Sm3Fe3B2C3 (P63/mmc)

The starting structure is that of Hf3Al3C5 (P63/mmc), with Hf replaced by Sm, Al replaced by Fe, and the C on one of its sites replaced by B.

Method
VASP relaxed the atoms and the lattice in PBE, with PBE PAW potentials (B, C, Fe_pv, Sm_3), a 520 eV cutoff, Gaussian smearing of 0.1 eV and 9×9×1 k-points along the computed cell's own vectors. The spins are collinear and spin–orbit coupling is left out, so no moment has an orbital part. An atom's moment is the part within a sphere round it, so the atoms' moments needn't add up to the cell's. In a test, such moments on V to Ni lay typically 0.2 to 0.4 μB from measured ordered moments. In a test, a search of spin orders like the one below ended with antiparallel spins for three in four known antiferromagnets, and with parallel ones for seven in eight ferromagnets.

Computing times, on virtual CPUs of a shared Intel Xeon server
Method | k-points | Work | Runs | Total CPU time
PBE (VASP) | 9×9×1 | 1 cell of 22 atoms, relaxed | 4 | 6.2 h
A total includes any relaxation, mostly from another method's geometry, and further runs for band edges, spin states, other properties or references, whose cells and meshes can differ.

The 4f electrons of Sm are frozen in the core, as in Sm³⁺, so no computed moment includes theirs. By Hund's rules the free ion has 0.71 μB, from spin and orbit together, and a crystal's field can lower that. The PBE formation energy is against the pure elements, each relaxed by the same method, and has no fitted corrections. In a test on known compounds, such values lay typically 0.05 eV per atom from measured enthalpies, and over 0.18 in one case of ten.

Results
Net spin moment of the 22-atom cell, without the 4f electrons of Sm: PBE gives 6.90 μB
Formation energy: PBE gives 0.070 eV/atom
Volume: PBE gives 14.29 Å³ per atom

In PBE the state given has parallel spins, and no gap or one of under 0.1 eV. Its spins started with sizes of 3 μB on Fe. The crystal was first relaxed from a start with parallel spins, and two other patterns of signs were then tried at that geometry. The first state is the one given. The nearest other had antiparallel spins that cancel, and lay within 1 meV per atom of Fe of it, above or below. So small a difference leaves the true order open. The relaxation kept the symmetry of the atoms and their starting spins. Any distortions of under 0.02 Å were then averaged out.

As the formation energy is positive, the crystal is unstable against its elements in this method.

Structure
The crystal is hexagonal, P63/mmc (No. 194), with a = 3.504 Å, c = 29.567 Å. These and the sites are of the conventional cell, and the computed one has 22 atoms.

Element | Site | Position | Spin moment in PBE, without the 4f electrons of Sm (μB)
B | 4e | 0, 0, 0.1771 | −0.10
C | 4f | 1/3, 2/3, 0.0546 | 0.01
C | 2c | 1/3, 2/3, 1/4 | −0.11
Fe | 4f | 1/3, 2/3, 0.1899 | 1.07
Fe | 2b | 0, 0, 1/4 | 1.73
Sm | 4f | 2/3, 1/3, 0.1041 | −0.01
Sm | 2a | 0, 0, 0 | −0.01